Computed properties of MgAgZn2 (Fm-3m)

This crystal was built from MgAuZn2 (Fm-3m; itself made from AuAgCd2 by substitution) by replacing Au by Ag.

The geometry is from PBEsol (VASP, 500 eV cutoff) under symmetry constraints. Values from the machine-learned potential PET-OMat-S follow a separate relaxation.

Computing times, on virtual CPUs of a shared server
Method | k-points | One run
PBEsol (VASP) | 10×10×10 | 28 s on 1 CPU
PET-OMat-S | n/a | under 1 s on 1 CPU
One run is the wall time to compute the 4-atom cell from scratch, at fixed geometry with those k-points, plus any analysis of its bands, orbitals and charges, which differs between methods.

A machine-learned potential finds that this structure, once disturbed, distorts and gains at least 55 meV per atom. The density of states is a broadened average over interpolated bands, and can be 20% or more from the value at the Fermi level itself. The Fermi velocity is from interpolated bands, which at times puts it 10 to 20% too low.

{"space_group": "Fm-3m (No. 225)", "abc_angstrom": [6.321, 6.321, 6.321], "angles": [90, 90, 90], "sites": [["Mg", "4a", 0, 0, 0], ["Zn", "8c", 0.25, 0.25, 0.25], ["Ag", "4b", 0, 0, 0.5]]}

Property | PBEsol | PET-OMat-S
Formation energy (eV/atom) | −0.069 | −0.071
Volume per atom (Å³) | 15.79 | 16.66
Density of states at E_F (states/eV per atom) | 0.24 | n/a
Highest phonon at Γ (cm⁻¹) | 246 | 226
Mean Fermi velocity (10⁵ m/s) | 12.7 | n/a

It has no band gap in PBEsol, and the states at the Fermi level are mainly Zn p, Zn s and Ag d.

At 0 K, PBEsol finds no imaginary vibration at the zone centre, though PET-OMat-S finds almost no stiffness against one strain.